Relaxed structures: LaTiNO2

The amount of Cl in LaTiNO2 was varied, by putting it in place of one O atom (5-fold site) in cells of 20 and 10 atoms. In each cell the atoms and the lattice relaxed.

Cl substituting for O (5-fold site) in LaTiNO2 (I212121), 12.5% Cl, relaxed in r2SCAN (VASP):
20
Lattice="5.6605 0 0.0332 0 5.7055 0 0.0466 0 8.1228" pbc="T T T"
La 1.415 0.022 0.008
La 4.245 2.721 0.025
O 1.415 3.28 0.008
O 4.245 5.176 0.025
O 5.644 1.416 1.592
N 2.809 1.381 1.668
Ti 4.111 5.663 1.827
Ti 1.534 2.804 2.019
N 2.844 4.271 2.315
O 0.02 4.339 2.425
Cl 4.269 0.56 4.086
O 1.438 2.398 4.07
La 4.269 3.241 4.086
La 1.438 5.617 4.07
O 2.857 4.339 5.715
N 5.693 4.271 5.858
Ti 1.343 2.804 6.121
Ti 4.426 5.663 6.345
N 0.068 1.381 6.471
O 2.893 1.416 6.581

Cl substituting for O (5-fold site) in LaTiNO2 (I212121), 12.5% Cl, relaxed in PBEsol (VASP):
20
Lattice="5.6157 0 0.0312 0 5.6723 0 0.0438 0 8.0515" pbc="T T T"
La 1.404 0.018 0.008
La 4.212 2.701 0.023
O 1.404 3.261 0.008
O 4.212 5.134 0.023
O 5.602 1.407 1.57
N 2.788 1.374 1.655
Ti 4.085 5.626 1.814
Ti 1.518 2.785 2.004
N 2.818 4.249 2.296
O 0.021 4.32 2.413
Cl 4.234 0.563 4.049
O 1.426 2.383 4.034
La 4.234 3.225 4.049
La 1.426 5.589 4.034
O 2.831 4.32 5.654
N 0.034 4.249 5.771
Ti 1.334 2.785 6.063
Ti 4.382 5.626 6.284
N 0.063 1.374 6.412
O 2.865 1.407 6.529

Cl substituting for O (5-fold site) in LaTiNO2 (I212121), 25% Cl, spin-polarized, relaxed in r2SCAN (VASP):
10
Lattice="2.9443 -2.9003 4.2936 -2.7951 2.9003 4.1835 -2.9443 -2.9003 -4.2936" pbc="T T T"
La -1.435 -3.077 -0.028
O -1.435 -0.542 -0.028
O -0.036 -4.315 1.551
Ti -1.572 -0.083 1.844
N -2.778 -1.53 2.41
O 0.111 -1.415 2.688
La -1.36 -2.498 4.211
Cl -1.36 0.569 4.211
N 0.058 -1.53 6.012
Ti -1.149 -0.083 6.578

Cl substituting for O (5-fold site) in LaTiNO2 (I212121), 25% Cl, spin-polarized, relaxed in PBEsol (VASP):
10
Lattice="2.9013 -2.877 4.2313 -2.7804 2.877 4.1407 -2.9013 -2.877 -4.2313" pbc="T T T"
La -1.42 -3.053 -0.023
O -1.42 -0.535 -0.023
O -0.014 -4.262 1.555
Ti -1.546 -0.104 1.839
Ti 1.606 -2.981 2.347
N -2.777 -1.509 2.385
O 0.074 -1.385 2.631
La -1.36 -2.485 4.163
Cl -1.36 0.56 4.163
N 0.057 -1.509 5.941
